Relaxed structures: MoSeTe

One point defect at a time was put into MoSeTe: Mo vacancy (next to 6 Te); Se-on-Mo antisite (next to 6 Te). The perfect cell has 24 atoms. Its lattice was held, and the atoms relaxed.

A neutral Mo vacancy (next to 6 Te) in MoSeTe (P-6m2), 24-atom cell, relaxed in rev-vdW-DF2 (VASP):
{"group": "P-6m2", "cell": {"a": 6.831, "c": 13.54}, "sites": [["Mo", "1f", "2/3", "1/3", 0.5], ["Mo", "3j", 0.509, 0.0179, 0], ["Mo", "3k", 0.1666, 0.3332, 0.5], ["Se", "2g", 0, 0, 0.3788], ["Se", "6n", 0.0005, 0.5002, 0.3788], ["Te", "2i", "2/3", "1/3", 0.1435], ["Te", "6n", 0.1608, 0.3216, 0.1324]]}

A neutral Se-on-Mo antisite (next to 6 Te) in MoSeTe (P-6m2), 24-atom cell, spin-polarized, relaxed in rev-vdW-DF2 (VASP):
{"group": "Amm2", "cell": {"a": 13.54, "b": 6.831, "c": 11.832}, "sites": [["Mo", "2a", 0, 0, 0.5244], ["Mo", "2b", 0.5, 0, 0.3312], ["Mo", "2b", 0.5, 0, 0.8324], ["Mo", "4d", 0, 0.2239, 0.7199], ["Mo", "4e", 0.5, 0.25, 0.0835], ["Se", "2a", 0, 0, 0.0661], ["Se", "4c", 0.3796, 0, 0.9993], ["Se", "4c", 0.3805, 0, 0.4976], ["Se", "8f", 0.3786, 0.25, 0.25], ["Te", "4c", 0.1192, 0, 0.3311], ["Te", "4c", 0.1357, 0, 0.8314], ["Te", "8f", 0.1653, 0.2226, 0.585]]}
